Relaxed structures: WZnAl2

In WZnAl2, every Al atom was replaced by Si or Ga. Each began in the structure of WZnAl2, and the atoms and the lattice relaxed within its symmetry.

WZnAl2 (I-4m2), relaxed in PBEsol (VASP):
{"group": "I-4m2", "cell": {"a": 3.695, "c": 8.45}, "sites": [["Al", "2b", 0, 0, 0.5], ["Al", "2c", 0, 0.5, 0.25], ["W", "2a", 0, 0, 0], ["Zn", "2d", 0, 0.5, 0.75]]}

WZnAl2 (I-4m2), relaxed in BEEF-vdW (VASP):
{"group": "I-4m2", "cell": {"a": 3.735, "c": 8.542}, "sites": [["Al", "2b", 0, 0, 0.5], ["Al", "2c", 0, 0.5, 0.25], ["W", "2a", 0, 0, 0], ["Zn", "2d", 0, 0.5, 0.75]]}

WZnAl2 (I-4m2), relaxed in LDA (GPAW):
{"group": "I-4m2", "cell": {"a": 3.661, "c": 8.38}, "sites": [["Al", "2b", 0, 0, 0.5], ["Al", "2c", 0, 0.5, 0.25], ["W", "2a", 0, 0, 0], ["Zn", "2d", 0, 0.5, 0.75]]}

WZnAl2 (I-4m2), relaxed in optB88-vdW (SIESTA):
{"group": "I-4m2", "cell": {"a": 3.736, "c": 8.547}, "sites": [["Al", "2b", 0, 0, 0.5], ["Al", "2c", 0, 0.5, 0.25], ["W", "2a", 0, 0, 0], ["Zn", "2d", 0, 0.5, 0.75]]}

WZnSi2 (I-4m2), unstable to distortion according to a learned potential, relaxed in LDA (GPAW):
{"group": "I-4m2", "cell": {"a": 3.625, "c": 8.189}, "sites": [["Si", "2b", 0, 0, 0.5], ["Si", "2c", 0, 0.5, 0.25], ["W", "2a", 0, 0, 0], ["Zn", "2d", 0, 0.5, 0.75]]}

WZnSi2 (I-4m2), unstable to distortion according to a learned potential, relaxed in r2SCAN (GPAW):
{"group": "I-4m2", "cell": {"a": 3.655, "c": 8.29}, "sites": [["Si", "2b", 0, 0, 0.5], ["Si", "2c", 0, 0.5, 0.25], ["W", "2a", 0, 0, 0], ["Zn", "2d", 0, 0.5, 0.75]]}

WZnSi2 (I-4m2), unstable to distortion according to a learned potential, relaxed in optB88-vdW (SIESTA):
{"group": "I-4m2", "cell": {"a": 3.712, "c": 8.374}, "sites": [["Si", "2b", 0, 0, 0.5], ["Si", "2c", 0, 0.5, 0.25], ["W", "2a", 0, 0, 0], ["Zn", "2d", 0, 0.5, 0.75]]}

WZnGa2 (I-4m2), relaxed in BEEF-vdW (VASP):
{"group": "I-4m2", "cell": {"a": 3.734, "c": 8.708}, "sites": [["Ga", "2b", 0, 0, 0.5], ["Ga", "2c", 0, 0.5, 0.25], ["W", "2a", 0, 0, 0], ["Zn", "2d", 0, 0.5, 0.75]]}

WZnGa2 (I-4m2), relaxed in LDA (GPAW):
{"group": "I-4m2", "cell": {"a": 3.646, "c": 8.504}, "sites": [["Ga", "2b", 0, 0, 0.5], ["Ga", "2c", 0, 0.5, 0.25], ["W", "2a", 0, 0, 0], ["Zn", "2d", 0, 0.5, 0.75]]}

WZnGa2 (I-4m2), relaxed in r2SCAN (GPAW):
{"group": "I-4m2", "cell": {"a": 3.694, "c": 8.603}, "sites": [["Ga", "2b", 0, 0, 0.5], ["Ga", "2c", 0, 0.5, 0.25], ["W", "2a", 0, 0, 0], ["Zn", "2d", 0, 0.5, 0.75]]}

WZnGa2 (I-4m2), relaxed in optB88-vdW (SIESTA):
{"group": "I-4m2", "cell": {"a": 3.73, "c": 8.707}, "sites": [["Ga", "2b", 0, 0, 0.5], ["Ga", "2c", 0, 0.5, 0.25], ["W", "2a", 0, 0, 0], ["Zn", "2d", 0, 0.5, 0.75]]}

WZnSi2 (I-4m2), held on the lattice of WZnAl2, relaxed in PBEsol (VASP):
{"group": "I-4m2", "cell": {"a": 3.695, "c": 8.45}, "sites": [["Si", "2b", 0, 0, 0.5], ["Si", "2c", 0, 0.5, 0.25], ["W", "2a", 0, 0, 0], ["Zn", "2d", 0, 0.5, 0.75]]}

WZnSi2 (I-4m2), held on the lattice of WZnAl2, relaxed in LDA (GPAW):
{"group": "I-4m2", "cell": {"a": 3.661, "c": 8.38}, "sites": [["Si", "2b", 0, 0, 0.5], ["Si", "2c", 0, 0.5, 0.25], ["W", "2a", 0, 0, 0], ["Zn", "2d", 0, 0.5, 0.75]]}

WZnSi2 (I-4m2), held on the lattice of WZnAl2, relaxed in r2SCAN (GPAW):
{"group": "I-4m2", "cell": {"a": 3.706, "c": 8.463}, "sites": [["Si", "2b", 0, 0, 0.5], ["Si", "2c", 0, 0.5, 0.25], ["W", "2a", 0, 0, 0], ["Zn", "2d", 0, 0.5, 0.75]]}

WZnSi2 (I-4m2), held on the lattice of WZnAl2, relaxed in optB88-vdW (SIESTA):
{"group": "I-4m2", "cell": {"a": 3.736, "c": 8.547}, "sites": [["Si", "2b", 0, 0, 0.5], ["Si", "2c", 0, 0.5, 0.25], ["W", "2a", 0, 0, 0], ["Zn", "2d", 0, 0.5, 0.75]]}
